Relaxed structures: Mg6CdZnO8

One point defect at a time was put into Mg6CdZnO8: O vacancy (site 2 of 4); O vacancy (site 3 of 4); F interstitial. The perfect cell has 32 atoms. Its lattice was held, and the atoms relaxed.

Mg6CdZnO8 (C2/m), relaxed in HSE06:
{"group": "C2/m", "cell": {"a": 19.941, "b": 3.021, "c": 5.245, "beta": 95.14}, "sites": [["Cd", "2a", 0, 0, 0], ["Mg", "4i", 0.1285, 0.5, 0.874], ["Mg", "4i", 0.1286, 0, 0.3774], ["Mg", "4i", 0.2497, 0.5, 0.2495], ["O", "4i", 0.0672, 0, 0.676], ["O", "4i", 0.0715, 0.5, 0.2006], ["O", "4i", 0.1888, 0, 0.0604], ["O", "4i", 0.1898, 0.5, 0.5653], ["Zn", "2d", 0, 0.5, 0.5]]}

Mg6CdZnO8 (C2/m), relaxed in PBEsol:
{"group": "C2/m", "cell": {"a": 19.965, "b": 3.026, "c": 5.254, "beta": 95.16}, "sites": [["Cd", "2a", 0, 0, 0], ["Mg", "4i", 0.128, 0.5, 0.8737], ["Mg", "4i", 0.1285, 0, 0.3771], ["Mg", "4i", 0.2497, 0.5, 0.2493], ["O", "4i", 0.067, 0, 0.6752], ["O", "4i", 0.0715, 0.5, 0.2008], ["O", "4i", 0.1887, 0, 0.0603], ["O", "4i", 0.1897, 0.5, 0.5652], ["Zn", "2d", 0, 0.5, 0.5]]}

Mg6CdZnO8 (C2/m), relaxed in r2SCAN+D4:
{"group": "C2/m", "cell": {"a": 19.913, "b": 3.013, "c": 5.232, "beta": 95.15}, "sites": [["Cd", "2a", 0, 0, 0], ["Mg", "4i", 0.1284, 0.5, 0.8738], ["Mg", "4i", 0.1288, 0, 0.3772], ["Mg", "4i", 0.2497, 0.5, 0.2494], ["O", "4i", 0.0673, 0, 0.6754], ["O", "4i", 0.0719, 0.5, 0.2008], ["O", "4i", 0.1889, 0, 0.0603], ["O", "4i", 0.1898, 0.5, 0.5652], ["Zn", "2d", 0, 0.5, 0.5]]}

A neutral O vacancy (site 2 of 4) in Mg6CdZnO8 (C2/m), 32-atom cell, relaxed in HSE06:
31
Lattice="0 6.0413 0 0.4681 3.0207 -5.224 -9.9706 -1.5103 0.0037" pbc="T T T"
Cd -9.47 4.533 -5.176
O -5.722 4.529 -4.925
O -5.728 7.553 -4.933
Cd 0.165 3.02 -4.69
Mg -2.192 4.597 -4.643
Mg -2.193 7.485 -4.642
O -8.112 3.019 -4.218
O -8.107 6.043 -4.217
Mg -4.637 3.022 -3.954
Mg -4.659 6.039 -3.947
O -1.073 6.041 -3.588
Mg -7.117 1.514 -3.272
Mg -7.113 4.528 -3.271
O -3.484 1.528 -2.995
O -3.479 4.513 -2.994
Zn -9.711 -0.055 -2.463
Zn -9.712 3.078 -2.464
O -5.966 3.025 -2.293
O -5.955 6.037 -2.293
Mg -2.411 3.02 -1.973
Mg -2.35 6.042 -1.995
O -8.432 1.509 -1.67
O -8.5 4.532 -1.69
Mg -4.887 1.507 -1.337
Mg -4.877 4.534 -1.341
O -1.307 1.531 -1.101
O -1.306 4.51 -1.102
Mg -7.37 -0.018 -0.655
Mg -7.369 3.038 -0.659
O -3.746 3.021 -0.368
O -3.702 -0.001 -0.349

A neutral O vacancy (site 2 of 4) in Mg6CdZnO8 (C2/m), 32-atom cell, relaxed in PBEsol:
31
Lattice="0 6.0516 0 0.4694 3.0258 -5.2326 -9.9824 -1.5129 0.0053" pbc="T T T"
Cd -9.481 4.54 -5.18
O -5.735 4.537 -4.937
O -5.736 7.566 -4.944
Mg -2.182 4.602 -4.651
Cd 0.151 3.025 -4.639
Mg -2.183 7.501 -4.65
O -8.125 3.02 -4.23
O -8.119 6.058 -4.229
Mg -4.642 3.028 -3.964
Mg -4.661 6.05 -3.957
O -1.068 6.052 -3.586
Mg -7.125 1.516 -3.281
Mg -7.126 4.536 -3.281
O -3.484 1.53 -3
O -3.48 4.521 -2.999
Zn -9.726 -0.066 -2.453
Zn -9.727 3.093 -2.454
O -5.975 3.029 -2.301
O -5.965 6.048 -2.3
Mg -2.404 3.025 -1.982
Mg -2.35 6.052 -1.993
O -8.449 1.512 -1.682
O -8.507 4.54 -1.7
Mg -4.891 1.511 -1.34
Mg -4.881 4.541 -1.345
O -1.302 1.532 -1.102
O -1.302 4.519 -1.103
Mg -7.386 -0.019 -0.663
Mg -7.385 3.045 -0.666
O -3.706 0 -0.352
O -3.747 3.026 -0.37

A neutral O vacancy (site 2 of 4) in Mg6CdZnO8 (C2/m), 32-atom cell, relaxed in r2SCAN:
31
Lattice="0 6.042 0 0.4692 3.021 -5.2252 -9.9815 -1.5105 0.0048" pbc="T T T"
Cd -9.478 4.533 -5.177
O -5.73 4.53 -4.928
O -5.733 7.554 -4.936
Cd 0.148 3.02 -4.646
Mg -2.191 4.597 -4.647
Mg -2.191 7.487 -4.646
O -8.118 3.017 -4.219
O -8.112 6.046 -4.218
Mg -4.642 3.023 -3.957
Mg -4.662 6.04 -3.95
O -1.075 6.042 -3.586
Mg -7.122 1.514 -3.275
Mg -7.12 4.528 -3.274
O -3.486 1.528 -2.997
O -3.481 4.513 -2.996
Zn -9.723 -0.061 -2.455
Zn -9.724 3.084 -2.456
O -5.971 3.025 -2.296
O -5.961 6.038 -2.295
Mg -2.412 3.02 -1.976
Mg -2.352 6.042 -1.995
O -8.439 1.509 -1.674
O -8.507 4.532 -1.692
Mg -4.892 1.508 -1.339
Mg -4.881 4.534 -1.343
O -1.309 1.53 -1.102
O -1.308 4.512 -1.103
Mg -7.38 -0.019 -0.658
Mg -7.379 3.04 -0.661
O -3.707 -0.001 -0.352
O -3.749 3.021 -0.37

A neutral O vacancy (site 2 of 4) in Mg6CdZnO8 (C2/m), 32-atom cell, relaxed in r2SCAN+D4:
31
Lattice="0 6.0256 0 0.4677 3.0128 -5.2108 -9.9564 -1.5064 0.0042" pbc="T T T"
Cd -9.454 4.521 -5.165
O -5.716 4.518 -4.914
O -5.72 7.533 -4.922
Cd 0.146 3.012 -4.638
Mg -2.185 4.584 -4.634
Mg -2.186 7.467 -4.633
O -8.098 3.009 -4.206
O -8.093 6.03 -4.204
Mg -4.63 3.015 -3.946
Mg -4.65 6.024 -3.939
O -1.073 6.026 -3.577
Mg -7.103 1.509 -3.265
Mg -7.102 4.516 -3.263
O -3.478 1.524 -2.989
O -3.473 4.501 -2.988
Zn -9.699 -0.06 -2.453
Zn -9.7 3.074 -2.454
O -5.957 3.017 -2.289
O -5.946 6.021 -2.289
Mg -2.405 3.012 -1.973
Mg -2.347 6.026 -1.99
O -8.416 1.505 -1.669
O -8.486 4.52 -1.684
Mg -4.879 1.504 -1.335
Mg -4.869 4.522 -1.339
O -1.307 1.525 -1.099
O -1.306 4.501 -1.1
Mg -7.362 -0.019 -0.656
Mg -7.361 3.032 -0.659
O -3.698 0 -0.351
O -3.74 3.013 -0.37

A neutral O vacancy (site 3 of 4) in Mg6CdZnO8 (C2/m), 32-atom cell, relaxed in HSE06:
31
Lattice="0 6.0413 0 0.4681 3.0207 -5.224 -9.9706 -1.5103 0.0037" pbc="T T T"
Cd -9.366 1.681 -5.041
Cd -9.369 4.361 -5.041
O -5.794 4.512 -4.942
O -5.805 7.572 -4.946
Mg -2.136 4.527 -4.562
Mg -2.109 7.555 -4.556
O -8.121 6.041 -4.237
Mg -4.633 3.015 -3.943
Mg -4.61 6.046 -3.94
O -1.081 2.999 -3.512
O -1.089 6.063 -3.515
Mg -7.074 1.455 -3.265
Mg -7.073 4.586 -3.266
O -3.565 1.513 -2.964
O -3.533 4.529 -2.948
Zn 0.126 1.51 -2.533
Zn 0.135 4.53 -2.485
O -6.033 3.023 -2.339
O -5.968 6.039 -2.303
Mg -2.384 3.028 -1.942
Mg -2.382 6.033 -1.937
O -8.476 1.519 -1.775
O -8.482 4.523 -1.778
Mg -4.842 1.511 -1.32
Mg -4.849 4.53 -1.313
O -1.394 1.511 -1.056
O -1.251 4.53 -0.972
Mg -7.331 0.001 -0.776
Mg -7.389 3.021 -0.714
O -3.754 -0.007 -0.324
O -3.77 3.027 -0.331

A neutral O vacancy (site 3 of 4) in Mg6CdZnO8 (C2/m), 32-atom cell, relaxed in PBEsol:
31
Lattice="0 6.0516 0 0.4694 3.0258 -5.2326 -9.9824 -1.5129 0.0053" pbc="T T T"
Cd -9.373 1.693 -5.041
Cd -9.377 4.361 -5.041
O -5.802 4.52 -4.951
O -5.814 7.584 -4.955
Mg -2.13 4.535 -4.568
Mg -2.103 7.568 -4.562
O -8.137 6.051 -4.245
Mg -4.636 3.02 -3.949
Mg -4.617 6.057 -3.946
O -1.076 3.005 -3.514
O -1.085 6.071 -3.518
Mg -7.087 1.462 -3.275
Mg -7.087 4.59 -3.276
O -3.563 1.516 -2.968
O -3.532 4.536 -2.951
Zn 0.129 1.512 -2.533
Zn 0.135 4.538 -2.489
O -6.042 3.028 -2.342
O -5.977 6.05 -2.307
Mg -2.382 3.035 -1.942
Mg -2.381 6.041 -1.938
O -8.494 1.523 -1.784
O -8.499 4.529 -1.787
Mg -4.849 1.513 -1.322
Mg -4.857 4.538 -1.315
O -1.392 1.514 -1.057
O -1.242 4.537 -0.97
Mg -7.353 0.001 -0.776
Mg -7.409 3.026 -0.716
O -3.755 -0.007 -0.323
O -3.771 3.032 -0.33

A neutral O vacancy (site 3 of 4) in Mg6CdZnO8 (C2/m), 32-atom cell, relaxed in r2SCAN:
31
Lattice="0 6.042 0 0.4692 3.021 -5.2252 -9.9815 -1.5105 0.0048" pbc="T T T"
Cd -9.372 1.688 -5.037
Cd -9.375 4.356 -5.037
O -5.799 4.513 -4.944
O -5.811 7.572 -4.948
Mg -2.138 4.528 -4.562
Mg -2.109 7.556 -4.556
O -8.126 6.042 -4.237
Mg -4.637 3.016 -3.944
Mg -4.616 6.047 -3.941
O -1.083 2.999 -3.51
O -1.091 6.063 -3.513
Mg -7.083 1.456 -3.268
Mg -7.082 4.585 -3.268
O -3.566 1.513 -2.964
O -3.535 4.529 -2.948
Zn 0.124 1.51 -2.535
Zn 0.136 4.531 -2.488
O -6.04 3.023 -2.34
O -5.974 6.04 -2.304
Mg -2.385 3.029 -1.94
Mg -2.384 6.033 -1.936
O -8.486 1.519 -1.776
O -8.491 4.523 -1.78
Mg -4.849 1.511 -1.321
Mg -4.855 4.531 -1.313
O -1.397 1.511 -1.055
O -1.249 4.53 -0.971
Mg -7.342 0.001 -0.777
Mg -7.401 3.021 -0.715
O -3.758 -0.007 -0.324
O -3.773 3.027 -0.33

A neutral O vacancy (site 3 of 4) in Mg6CdZnO8 (C2/m), 32-atom cell, relaxed in r2SCAN+D4:
31
Lattice="0 6.0256 0 0.4677 3.0128 -5.2108 -9.9564 -1.5064 0.0042" pbc="T T T"
Cd -9.348 1.684 -5.025
Cd -9.351 4.344 -5.024
O -5.785 4.501 -4.93
O -5.796 7.552 -4.934
Mg -2.133 4.515 -4.55
Mg -2.105 7.535 -4.544
O -8.106 6.025 -4.224
Mg -4.626 3.008 -3.933
Mg -4.605 6.031 -3.93
O -1.082 2.991 -3.501
O -1.09 6.046 -3.504
Mg -7.065 1.454 -3.259
Mg -7.064 4.572 -3.26
O -3.557 1.509 -2.955
O -3.527 4.517 -2.939
Zn 0.125 1.506 -2.53
Zn 0.137 4.518 -2.484
O -6.024 3.015 -2.333
O -5.959 6.024 -2.298
Mg -2.38 3.021 -1.935
Mg -2.379 6.017 -1.931
O -8.464 1.515 -1.771
O -8.469 4.511 -1.775
Mg -4.837 1.507 -1.317
Mg -4.843 4.519 -1.31
O -1.394 1.507 -1.052
O -1.246 4.518 -0.968
Mg -7.324 0.001 -0.775
Mg -7.382 3.013 -0.713
O -3.748 -0.007 -0.323
O -3.764 3.019 -0.329

A neutral F interstitial in Mg6CdZnO8 (C2/m), 32-atom cell, spin-polarized, relaxed in HSE06:
33
Lattice="0 6.0413 0 0.4681 3.0207 -5.224 -9.9706 -1.5103 0.0037" pbc="T T T"
Cd -9.473 1.557 -4.952
O -5.575 4.581 -4.797
O -5.644 7.594 -4.832
Mg -2.171 4.603 -4.561
Mg -2.17 7.572 -4.561
O -7.995 3.111 -4.255
O -8.002 6.039 -4.255
Mg -4.546 3.077 -3.842
Mg -4.573 6.079 -3.832
O -1.363 3.065 -3.67
O -1.008 6.089 -3.508
Mg -7.072 1.554 -3.224
Mg -7.019 4.576 -3.237
O -3.496 1.532 -2.881
O -3.466 4.603 -2.873
O -9.531 1.556 -2.665
Zn 0.14 4.853 -2.42
Zn 0.148 7.32 -2.424
O -5.901 3.089 -2.22
O -5.925 6.064 -2.225
Mg -2.338 3.067 -1.937
Mg -2.411 6.091 -1.886
O -8.422 4.573 -1.639
F -7.828 1.559 -1.36
Mg -4.821 1.554 -1.258
Mg -4.785 4.577 -1.277
O -1.296 1.536 -0.963
O -1.291 4.599 -0.959
Mg -7.142 -0.013 -0.534
Mg -7.147 3.128 -0.535
O -3.738 0.04 -0.307
O -3.674 3.071 -0.284
Cd -9.866 1.554 -0.009

A neutral F interstitial in Mg6CdZnO8 (C2/m), 32-atom cell, spin-polarized, relaxed in PBEsol:
33
Lattice="0 6.0516 0 0.4694 3.0258 -5.2326 -9.9824 -1.5129 0.0053" pbc="T T T"
Cd -9.492 1.559 -4.959
O -5.586 4.588 -4.805
O -5.651 7.607 -4.835
Mg -2.166 4.618 -4.569
Mg -2.164 7.577 -4.569
O -8.011 3.117 -4.257
O -8.017 6.048 -4.258
Mg -4.549 3.081 -3.848
Mg -4.58 6.09 -3.837
O -1.372 3.071 -3.688
O -1.005 6.1 -3.508
Mg -7.097 1.557 -3.224
Mg -7.029 4.583 -3.242
O -3.498 1.534 -2.886
O -3.467 4.612 -2.878
O -9.532 1.559 -2.665
Zn 0.155 4.861 -2.42
Zn 0.163 7.332 -2.423
O -5.911 3.093 -2.224
O -5.935 6.074 -2.228
Mg -2.333 3.072 -1.945
Mg -2.406 6.101 -1.891
O -8.419 4.581 -1.635
F -7.839 1.561 -1.356
Mg -4.83 1.558 -1.261
Mg -4.79 4.584 -1.279
O -1.298 1.54 -0.968
O -1.293 4.605 -0.965
Mg -7.158 -0.019 -0.534
Mg -7.164 3.139 -0.536
O -3.741 0.041 -0.306
O -3.679 3.077 -0.286
Cd -9.88 1.557 -0.009

A neutral F interstitial in Mg6CdZnO8 (C2/m), 32-atom cell, spin-polarized, relaxed in r2SCAN:
33
Lattice="0 6.042 0 0.4692 3.021 -5.2252 -9.9815 -1.5105 0.0048" pbc="T T T"
Cd -9.488 1.557 -4.951
O -5.584 4.581 -4.795
O -5.651 7.595 -4.828
Mg -2.171 4.605 -4.566
Mg -2.169 7.57 -4.565
O -8.005 3.111 -4.245
O -8.012 6.04 -4.245
Mg -4.55 3.076 -3.842
Mg -4.578 6.08 -3.832
O -1.369 3.065 -3.677
O -1.009 6.09 -3.515
Mg -7.083 1.555 -3.216
Mg -7.026 4.576 -3.233
O -3.5 1.532 -2.884
O -3.47 4.604 -2.875
O -9.535 1.557 -2.644
Zn 0.147 4.858 -2.428
Zn 0.156 7.316 -2.434
O -5.908 3.088 -2.217
O -5.931 6.065 -2.222
Mg -2.34 3.067 -1.943
Mg -2.411 6.091 -1.891
O -8.423 4.574 -1.63
F -7.833 1.559 -1.351
Mg -4.827 1.555 -1.257
Mg -4.79 4.578 -1.276
O -1.302 1.534 -0.973
O -1.298 4.601 -0.968
Mg -7.152 -0.016 -0.529
Mg -7.157 3.131 -0.53
O -3.742 0.041 -0.307
O -3.681 3.072 -0.286
Cd -9.872 1.554 -0.028

A neutral F interstitial in Mg6CdZnO8 (C2/m), 32-atom cell, spin-polarized, relaxed in r2SCAN+D4:
33
Lattice="0 6.0256 0 0.4677 3.0128 -5.2108 -9.9564 -1.5064 0.0042" pbc="T T T"
Cd -9.465 1.553 -4.939
O -5.571 4.569 -4.781
O -5.637 7.574 -4.813
Mg -2.166 4.593 -4.554
Mg -2.164 7.55 -4.554
O -7.987 3.104 -4.23
O -7.994 6.023 -4.229
Mg -4.539 3.068 -3.831
Mg -4.566 6.064 -3.821
O -1.363 3.057 -3.667
O -1.009 6.073 -3.51
Mg -7.065 1.551 -3.205
Mg -7.008 4.564 -3.222
O -3.491 1.529 -2.876
O -3.462 4.591 -2.868
O -9.509 1.552 -2.63
Zn 0.149 4.847 -2.429
Zn 0.158 7.294 -2.434
O -5.894 3.08 -2.21
O -5.916 6.049 -2.215
Mg -2.335 3.059 -1.938
Mg -2.405 6.075 -1.888
O -8.398 4.562 -1.622
F -7.813 1.554 -1.345
Mg -4.815 1.551 -1.253
Mg -4.778 4.565 -1.272
O -1.3 1.529 -0.972
O -1.296 4.59 -0.968
Mg -7.135 -0.018 -0.527
Mg -7.14 3.124 -0.527
O -3.733 0.041 -0.306
O -3.673 3.063 -0.286
Cd -9.847 1.55 -0.035
